Crystal record: TiCoRu3Si10 (R3m)

This crystal was built from TiCoNi3Si10 (R3m; itself made from NiSi2 by substitution) by replacing Ni by Ru.

Method
The DFT code relaxed the cell in PBE, with the DFT code's soft PAW datasets, plane waves to 420 eV, Gaussian smearing of 0.1 eV. A copy was also relaxed with the machine-learned potential PET-OMat-S.

Computing times, on virtual CPUs of a shared Intel Xeon (Granite Rapids) server
Method | k-points | One run
PBE | 9×9×9 | 3.1 min on 2 CPUs
PET-OMat-S | n/a | under 1 s on 1 CPU
One run is the wall time to compute the 15-atom cell from scratch, at fixed geometry with those k-points, plus any analysis of its bands, orbitals and charges, which differs between methods.

A machine-learned potential finds that this structure, once disturbed, distorts and gains at least 43 meV per atom. The density of states is a broadened average over interpolated bands, and can be 20% or more from the value at the Fermi level itself. The properties listed below are for a state with no moment on Co.

Structure
The crystal is trigonal (R3m). Its primitive cell in POSCAR format:
TiCoRu3Si10
1.0
-3.733 0 0
1.8665 -3.2329 0
1.8665 1.0776 18.5912
Si Ti Co Ru
10 1 1 3
Direct
0.2878 0.6439 0.9317
0.9062 0.9531 0.8594
0.489 0.2445 0.7335
0.1062 0.5531 0.6593
0.7058 0.8529 0.5586
0.3263 0.1631 0.4894
0.8825 0.4412 0.3237
0.5065 0.7533 0.2598
0.0865 0.0433 0.1298
0.7043 0.3521 0.0564
0.604 0.802 0.406
0.4071 0.2035 0.6106
0.9964 0.9982 0.9945
0.198 0.599 0.797
0.7934 0.3967 0.1902

Properties
Formation energy (eV/atom): PBE gives −0.324, PET-OMat-S gives −0.316
Volume per atom (Å³): PBE gives 14.96, PET-OMat-S gives 15.02
Bulk modulus (GPa): PET-OMat-S gives 148
Density of states within 0.4 eV of E_F (states/eV per atom): PBE gives 0.42

It has no band gap in PBE.

Stability
At 0 K, PET-OMat-S finds it unstable, with imaginary vibration in a supercell of 60 atoms (down to 167i cm⁻¹).